Relaxed structures: Ta3Cr5N4

One point defect at a time was put into Ta3Cr5N4: N vacancy (site 1 of 4); Ta vacancy (site 2 of 3). The perfect cell has 48 atoms. Its lattice was held, and the atoms relaxed.

Ta3Cr5N4 (P4mm), spin-polarized, relaxed in r2SCAN (doubtful):
{"group": "P4mm", "cell": {"a": 2.997, "c": 14.64}, "sites": [["Cr", "1a", 0, 0, 0.4204], ["Cr", "1a", 0, 0, 0.9129], ["Cr", "1b", 0.5, 0.5, 0.0021], ["Cr", "1b", 0.5, 0.5, 0.508], ["Cr", "1b", 0.5, 0.5, 0.7931], ["N", "1a", 0, 0, 0.2781], ["N", "1a", 0, 0, 0.781], ["N", "1b", 0.5, 0.5, 0.1444], ["N", "1b", 0.5, 0.5, 0.6484], ["Ta", "1a", 0, 0, 0.1207], ["Ta", "1a", 0, 0, 0.6303], ["Ta", "1b", 0.5, 0.5, 0.3025]]}

Ta3Cr5N4 (P4mm), spin-polarized, relaxed in PBEsol (doubtful):
{"group": "P4mm", "cell": {"a": 2.971, "c": 14.367}, "sites": [["Cr", "1a", 0, 0, 0.5078], ["Cr", "1a", 0, 0, 0.7962], ["Cr", "1a", 0, 0, 0.999], ["Cr", "1b", 0.5, 0.5, 0.4212], ["Cr", "1b", 0.5, 0.5, 0.9127], ["N", "1a", 0, 0, 0.1421], ["N", "1a", 0, 0, 0.649], ["N", "1b", 0.5, 0.5, 0.2785], ["N", "1b", 0.5, 0.5, 0.7829], ["Ta", "1a", 0, 0, 0.3015], ["Ta", "1b", 0.5, 0.5, 0.1193], ["Ta", "1b", 0.5, 0.5, 0.6316]]}

A neutral N vacancy (site 1 of 4) in Ta3Cr5N4 (P4mm), 48-atom cell, spin-polarized, relaxed in r2SCAN (doubtful):
{"group": "I4mm", "cell": {"a": 5.995, "c": 29.28}, "sites": [["Cr", "2a", 0, 0, 0.1068], ["Cr", "2a", 0, 0, 0.2452], ["Cr", "2a", 0, 0, 0.4992], ["Cr", "2a", 0, 0, 0.6049], ["Cr", "2a", 0, 0, 0.7461], ["Cr", "2a", 0, 0, 0.9991], ["Cr", "4b", 0, 0.5, 0.1034], ["Cr", "4b", 0, 0.5, 0.2458], ["Cr", "4b", 0, 0.5, 0.4991], ["Cr", "8c", 0.2493, 0.2493, 0.7897], ["Cr", "8c", 0.2498, 0.2498, 0.0438], ["N", "2a", 0, 0, 0.4279], ["N", "2a", 0, 0, 0.6765], ["N", "2a", 0, 0, 0.9278], ["N", "4b", 0, 0.5, 0.1754], ["N", "4b", 0, 0.5, 0.4278], ["N", "8c", 0.2489, 0.2489, 0.1096], ["N", "8c", 0.25, 0.25, 0.3609], ["Ta", "2a", 0, 0, 0.3489], ["Ta", "2a", 0, 0, 0.849], ["Ta", "4b", 0, 0.5, 0.3488], ["Ta", "8c", 0.2493, 0.2493, 0.1833], ["Ta", "8c", 0.25, 0.25, 0.4398]]}

A neutral N vacancy (site 1 of 4) in Ta3Cr5N4 (P4mm), 48-atom cell, spin-polarized, relaxed in PBEsol (doubtful):
{"group": "I4mm", "cell": {"a": 5.942, "c": 28.735}, "sites": [["Cr", "2a", 0, 0, 0.0011], ["Cr", "2a", 0, 0, 0.1046], ["Cr", "2a", 0, 0, 0.2456], ["Cr", "2a", 0, 0, 0.5007], ["Cr", "2a", 0, 0, 0.6039], ["Cr", "2a", 0, 0, 0.7467], ["Cr", "4b", 0, 0.5, 0.0007], ["Cr", "4b", 0, 0.5, 0.102], ["Cr", "4b", 0, 0.5, 0.246], ["Cr", "8c", 0.2492, 0.2492, 0.544], ["Cr", "8c", 0.2499, 0.2499, 0.7887], ["N", "2a", 0, 0, 0.4289], ["N", "2a", 0, 0, 0.6768], ["N", "2a", 0, 0, 0.9292], ["N", "4b", 0, 0.5, 0.1754], ["N", "4b", 0, 0.5, 0.429], ["N", "8c", 0.2477, 0.2477, 0.1087], ["N", "8c", 0.2499, 0.2499, 0.3604], ["Ta", "2a", 0, 0, 0.3489], ["Ta", "2a", 0, 0, 0.8489], ["Ta", "4b", 0, 0.5, 0.3489], ["Ta", "8c", 0.249, 0.249, 0.1831], ["Ta", "8c", 0.2499, 0.2499, 0.4404]]}

A neutral Ta vacancy (site 2 of 3) in Ta3Cr5N4 (P4mm), 48-atom cell, spin-polarized, relaxed in r2SCAN (doubtful):
{"group": "I4mm", "cell": {"a": 5.995, "c": 29.28}, "sites": [["Cr", "2a", 0, 0, 0.0389], ["Cr", "2a", 0, 0, 0.2899], ["Cr", "2a", 0, 0, 0.5403], ["Cr", "2a", 0, 0, 0.7931], ["Cr", "4b", 0, 0.5, 0.0392], ["Cr", "4b", 0, 0.5, 0.2921], ["Cr", "8c", 0.244, 0.244, 0.3603], ["Cr", "8c", 0.2443, 0.2443, 0.4959], ["Cr", "8c", 0.2496, 0.2496, 0.7481], ["N", "2a", 0, 0, 0.11], ["N", "2a", 0, 0, 0.3531], ["N", "2a", 0, 0, 0.6112], ["N", "2a", 0, 0, 0.8591], ["N", "4b", 0, 0.5, 0.1103], ["N", "4b", 0, 0.5, 0.3582], ["N", "8c", 0.2475, 0.2475, 0.9282], ["N", "8c", 0.25, 0.25, 0.6767], ["Ta", "2a", 0, 0, 0.1881], ["Ta", "2a", 0, 0, 0.6886], ["Ta", "2a", 0, 0, 0.9363], ["Ta", "4b", 0, 0.5, 0.1887], ["Ta", "4b", 0, 0.5, 0.4328], ["Ta", "8c", 0.2499, 0.2499, 0.5986]]}

A neutral Ta vacancy (site 2 of 3) in Ta3Cr5N4 (P4mm), 48-atom cell, spin-polarized, relaxed in PBEsol (doubtful):
{"group": "I4mm", "cell": {"a": 5.942, "c": 28.735}, "sites": [["Cr", "2a", 0, 0, 0.0376], ["Cr", "2a", 0, 0, 0.2929], ["Cr", "2a", 0, 0, 0.5378], ["Cr", "2a", 0, 0, 0.7949], ["Cr", "4b", 0, 0.5, 0.0375], ["Cr", "4b", 0, 0.5, 0.2941], ["Cr", "8c", 0.2429, 0.2429, 0.3556], ["Cr", "8c", 0.2463, 0.2463, 0.4953], ["Cr", "8c", 0.249, 0.249, 0.7508], ["N", "2a", 0, 0, 0.1099], ["N", "2a", 0, 0, 0.3562], ["N", "2a", 0, 0, 0.6098], ["N", "2a", 0, 0, 0.8591], ["N", "4b", 0, 0.5, 0.1097], ["N", "4b", 0, 0.5, 0.3585], ["N", "8c", 0.2495, 0.2495, 0.9269], ["N", "8c", 0.25, 0.25, 0.1787], ["Ta", "2a", 0, 0, 0.1903], ["Ta", "2a", 0, 0, 0.6902], ["Ta", "2a", 0, 0, 0.935], ["Ta", "4b", 0, 0.5, 0.1904], ["Ta", "4b", 0, 0.5, 0.4327], ["Ta", "8c", 0.2495, 0.2495, 0.0982]]}
